Relaxed structures: Mo3Al8

Films of Mo3Al8 with (100) faces were cut to different thicknesses. Each has the bulk's composition, and bare surfaces. The in-plane lattice was held at the bulk's, and all atoms relaxed.

The (100) surface of Mo3Al8 (C2/m), 4.5 Å film, relaxed in r2SCAN:
11
Lattice="3.631 0 0 0 10.0295 0 0 0 17.0988" pbc="T T F"
Al 0 8.758 6.68
Al 0 4.91 7.01
Al 1.816 6.846 7.06
Mo 1.816 3.16 7.923
Al 0 1.102 7.996
Mo 1.816 9.165 8.549
Al 0 7.199 9.103
Mo 1.816 5.141 9.176
Al 1.816 1.455 10.039
Al 0 3.391 10.089
Al 0 9.572 10.419

The (100) surface of Mo3Al8 (C2/m), 4.5 Å film, relaxed in PBEsol:
11
Lattice="3.6241 0 0 0 10.0084 0 0 0 17.0988" pbc="T T F"
Al 0 8.745 6.677
Al 0 4.867 6.992
Al 1.812 6.824 7.047
Mo 1.812 3.145 7.941
Al 0 1.098 7.984
Mo 1.812 9.146 8.549
Al 0 7.185 9.115
Mo 1.812 5.139 9.158
Al 1.812 1.459 10.052
Al 0 3.416 10.107
Al 0 9.547 10.422

The (100) surface of Mo3Al8 (C2/m), 4.5 Å film, relaxed in r2SCAN+SOC:
11
Lattice="3.6312 0 0 0 10.0298 0 0 0 17.0988" pbc="T T F"
Al 0 8.758 6.68
Al 0 4.911 7.01
Al 1.816 6.846 7.06
Mo 1.816 3.16 7.922
Al 0 1.102 7.996
Mo 1.816 9.166 8.549
Al 0 7.2 9.103
Mo 1.816 5.142 9.177
Al 1.816 1.455 10.039
Al 0 3.391 10.088
Al 0 9.573 10.419

The (100) surface of Mo3Al8 (C2/m), 9.0 Å film, relaxed in r2SCAN:
22
Lattice="3.631 0 0 0 10.0295 0 0 0 21.5995" pbc="T T F"
Al 0 8.764 6.569
Al 1.816 6.851 6.945
Al 0 4.781 7.465
Mo 1.816 2.848 7.847
Al 0 1.039 7.967
Mo 1.816 9.165 8.572
Al 0 7.317 8.974
Mo 1.816 5.566 9.386
Al 0 3.462 9.751
Al 1.816 1.577 10.168
Al 0 9.687 10.565
Al 1.816 7.779 11.035
Al 0 5.86 11.432
Al 1.816 3.975 11.849
Mo 0 1.871 12.213
Al 1.816 0.12 12.625
Mo 0 8.302 13.027
Al 1.816 6.398 13.633
Mo 0 4.589 13.753
Al 1.816 2.656 14.134
Al 0 0.586 14.655
Al 1.816 8.702 15.031

The (100) surface of Mo3Al8 (C2/m), 9.0 Å film, relaxed in PBEsol:
22
Lattice="3.6241 0 0 0 10.0084 0 0 0 21.5995" pbc="T T F"
Al 0 8.741 6.572
Al 1.812 6.822 6.936
Al 0 4.758 7.457
Al 0 1.04 7.939
Mo 1.812 2.852 7.876
Mo 1.812 9.148 8.571
Al 0 7.304 8.973
Mo 1.812 5.549 9.379
Al 0 3.461 9.762
Al 1.812 1.568 10.174
Al 0 9.667 10.562
Al 1.812 7.762 11.037
Al 0 5.853 11.426
Al 1.812 3.96 11.837
Mo 0 1.872 12.221
Al 1.812 0.117 12.627
Mo 0 8.281 13.028
Mo 0 4.569 13.723
Al 1.812 6.381 13.66
Al 1.812 2.663 14.143
Al 0 0.599 14.664
Al 1.812 8.689 15.027

The (100) surface of Mo3Al8 (C2/m), 9.0 Å film, relaxed in r2SCAN+SOC:
22
Lattice="3.6312 0 0 0 10.0298 0 0 0 21.5995" pbc="T T F"
Al 0 8.765 6.568
Al 1.816 6.851 6.947
Al 0 4.781 7.465
Mo 1.816 2.847 7.847
Al 0 1.038 7.966
Mo 1.816 9.165 8.571
Al 0 7.318 8.974
Mo 1.816 5.566 9.387
Al 0 3.463 9.751
Al 1.816 1.577 10.168
Al 0 9.687 10.564
Al 1.816 7.78 11.035
Al 0 5.86 11.432
Al 1.816 3.974 11.848
Mo 0 1.871 12.213
Al 1.816 0.12 12.626
Mo 0 8.302 13.028
Al 1.816 6.399 13.633
Mo 0 4.59 13.752
Al 1.816 2.656 14.135
Al 0 0.586 14.653
Al 1.816 8.702 15.031

The (100) surface of Mo3Al8 (C2/m), 13.5 Å film, relaxed in r2SCAN:
33
Lattice="3.631 0 0 0 10.0295 0 0 0 26.1003" pbc="T T F"
Al 0 8.756 6.566
Al 1.816 6.844 6.942
Al 0 4.761 7.48
Mo 1.816 2.842 7.842
Al 0 1.038 7.971
Mo 1.816 9.158 8.559
Al 0 7.321 8.972
Mo 1.816 5.572 9.393
Al 0 3.453 9.777
Al 1.816 1.581 10.169
Al 0 9.699 10.567
Al 1.816 7.802 11.012
Al 0 5.845 11.386
Al 1.816 3.934 11.883
Mo 0 1.853 12.194
Al 1.816 0.144 12.676
Mo 0 8.301 13.05
Al 1.816 6.429 13.424
Mo 0 4.72 13.907
Al 1.816 2.639 14.217
Al 0 0.728 14.714
Al 1.816 8.801 15.088
Al 0 6.904 15.533
Al 1.816 4.992 15.932
Al 0 3.12 16.323
Mo 1.816 1.001 16.707
Al 0 9.281 17.129
Mo 1.816 7.444 17.541
Al 0 5.535 18.13
Mo 1.816 3.731 18.258
Al 0 1.812 18.62
Al 1.816 9.758 19.158
Al 0 7.846 19.534

The (100) surface of Mo3Al8 (C2/m), 13.5 Å film, relaxed in PBEsol:
33
Lattice="3.6241 0 0 0 10.0084 0 0 0 26.1003" pbc="T T F"
Al 0 8.727 6.571
Al 1.812 6.812 6.933
Al 0 4.736 7.48
Al 0 1.037 7.936
Mo 1.812 2.844 7.875
Mo 1.812 9.14 8.557
Al 0 7.305 8.972
Mo 1.812 5.553 9.389
Al 0 3.448 9.798
Al 1.812 1.568 10.172
Al 0 9.676 10.562
Al 1.812 7.784 11.012
Al 0 5.833 11.385
Al 1.812 3.925 11.89
Mo 0 1.852 12.196
Al 1.812 0.138 12.672
Mo 0 8.284 13.05
Al 1.812 6.421 13.428
Mo 0 4.707 13.904
Al 1.812 2.634 14.21
Al 0 0.726 14.715
Al 1.812 8.784 15.088
Al 0 6.891 15.538
Al 1.812 4.99 15.929
Al 0 3.111 16.302
Mo 1.812 1.006 16.711
Al 0 9.262 17.129
Mo 1.812 7.427 17.544
Mo 1.812 3.715 18.226
Al 0 5.522 18.164
Al 0 1.823 18.62
Al 1.812 9.756 19.167
Al 0 7.84 19.529

The (100) surface of Mo3Al8 (C2/m), 13.5 Å film, relaxed in r2SCAN+SOC:
33
Lattice="3.6312 0 0 0 10.0298 0 0 0 26.1003" pbc="T T F"
Al 0 8.757 6.566
Al 1.816 6.845 6.941
Al 0 4.761 7.479
Mo 1.816 2.842 7.842
Al 0 1.039 7.972
Mo 1.816 9.159 8.559
Al 0 7.322 8.971
Mo 1.816 5.572 9.393
Al 0 3.454 9.778
Al 1.816 1.581 10.169
Al 0 9.699 10.566
Al 1.816 7.802 11.012
Al 0 5.845 11.386
Al 1.816 3.934 11.883
Mo 0 1.853 12.193
Al 1.816 0.143 12.676
Mo 0 8.301 13.05
Al 1.816 6.43 13.424
Mo 0 4.72 13.907
Al 1.816 2.639 14.217
Al 0 0.728 14.714
Al 1.816 8.801 15.088
Al 0 6.904 15.534
Al 1.816 4.992 15.931
Al 0 3.119 16.323
Mo 1.816 1.001 16.707
Al 0 9.281 17.129
Mo 1.816 7.444 17.542
Al 0 5.534 18.128
Mo 1.816 3.731 18.258
Al 0 1.812 18.621
Al 1.816 9.758 19.159
Al 0 7.846 19.534
